Crystal record: Hg4SSeTe2 (Amm2)

Hg4SSeTe2 was modelled from Cd4SSeTe2 (Pmm2; itself made from Cd2SeTe by substitution) by replacing Cd by Mg, then rearranging the S and Te atoms into a pattern of space group Amm2, then replacing Mg by Hg.

Quantum ESPRESSO relaxed the cell in PBEsol, with GBRV 1.5 ultrasoft PBEsol pseudopotentials, cutoffs of 45 Ry for the orbitals and 360 Ry for the density, and Gaussian smearing of 0.02 eV. A copy was also relaxed with the machine-learned potential PET-MAD-S 1.6+D3(BJ).

Computing times, on virtual CPUs of a shared server
Method | k-points | One run
PBEsol (Quantum ESPRESSO) | 3×4×4 | 3.2 min on 8 CPUs
r2SCAN (VASP) | 3×4×4 | not given
PET-MAD-S 1.6+D3(BJ) | n/a | under 1 s on 1 CPU
One run is the wall time to compute the 16-atom cell from scratch, at fixed geometry with those k-points, plus any analysis of its bands, orbitals and charges, which differs between methods.

The formation energy's elemental references include the S8 molecule.

The crystal is orthorhombic (Amm2). Its primitive cell in fractional coordinates:
a, b, c = 8.864, 7.678, 7.678 Å; α, β, γ = 70.75°, 90°, 90°
Te 0 0.7494 0.2488
Te 0 0.2488 0.7494
Te 0.2617 0.2469 0.2469
Te 0.7383 0.2469 0.2469
Se 0.5 0.7546 0.2467
Se 0.5 0.2467 0.7546
Hg 0 0.8589 0.8589
Hg 0 0.3659 0.3659
Hg 0.2588 0.3969 0.8603
Hg 0.2588 0.8603 0.3969
Hg 0.5 0.8715 0.8715
Hg 0.5 0.3933 0.3933
Hg 0.7412 0.3969 0.8603
Hg 0.7412 0.8603 0.3969
S 0.256 0.7513 0.7513
S 0.744 0.7513 0.7513

Formation energy (eV/atom): PBEsol gives −0.129, PET-MAD-S 1.6+D3(BJ) gives −0.198
Volume per atom (Å³): PBEsol gives 30.84, PET-MAD-S 1.6+D3(BJ) gives 31.01

It has no band gap in PBEsol.

At 0 K, PET-MAD-S 1.6+D3(BJ) finds a vibration that is very soft or unstable.